Crystal record: Mg2Pb (P-3m1)

Mg2Pb was derived from Al2Pb (P-3m1; itself made from Al by substitution) by replacing Al by Mg.

We optimised the atoms and lattice with plane-wave r2SCAN in VASP, keeping the symmetry. For comparison we relaxed it with the machine-learned potential PET-MAD-S 1.6, LAK (VASP) and PBEsol+D3(BJ) (GPAW).

Computing times, on virtual CPUs of a shared Intel Xeon server
Method | k-points | One run
r2SCAN (VASP) | 14×14×5 | not given
r2SCAN (GPAW) | 14×14×5 | 98 s on 4 CPUs
PBEsol+D3(BJ) (GPAW) | 14×14×5 | 63 s on 2 CPUs
LAK (VASP) | 14×14×5 | not given
PET-MAD-S 1.6 | n/a | under 1 s on 1 CPU
One run is the wall time to compute the 3-atom cell from scratch, at fixed geometry with those k-points, plus any analysis of its bands, orbitals and charges, which differs between methods.

The Fermi velocity is from interpolated bands, which at times puts it 10 to 20% too low. The density of states is a broadened average over interpolated bands, and can be 20% or more from the value at the Fermi level itself.

data_Mg2Pb
_symmetry_space_group_name_H-M 'P-3m1'
_symmetry_Int_Tables_number 164
_cell_length_a 3.419
_cell_length_b 3.419
_cell_length_c 7.458
_cell_angle_alpha 90
_cell_angle_beta 90
_cell_angle_gamma 120
loop_
_atom_site_label
_atom_site_fract_x
_atom_site_fract_y
_atom_site_fract_z
Mg1 0.6667 0.3333 0.3342
Pb1 0 0 0

Property | r2SCAN | PET-MAD-S 1.6 | LAK | PBEsol+D3(BJ)
Formation energy (eV/atom) | −0.021 | −0.023 | 0.075 | −0.039
Volume per atom (Å³) | 25.17 | 25.05 | 26.49 | 23.55
Bulk modulus (GPa) | n/a | 39 | n/a | n/a
Density of states at E_F (states/eV per atom) | 0.33 | n/a | 0.34 | 0.33
Mean Fermi velocity (10⁵ m/s) | 10.4 | n/a | 10.2 | 10.2

It has no band gap in r2SCAN. With 18×18×7 k-points in place of 14×14×5, r2SCAN gives a mean Fermi velocity of 11.3 × 10⁵ m/s.

A sample of this composition has been made, with a cell that fits Fm-3m (quoted by Bian et al., 2017).

At 0 K, PET-MAD-S 1.6 finds no imaginary vibration in a supercell of 48 atoms.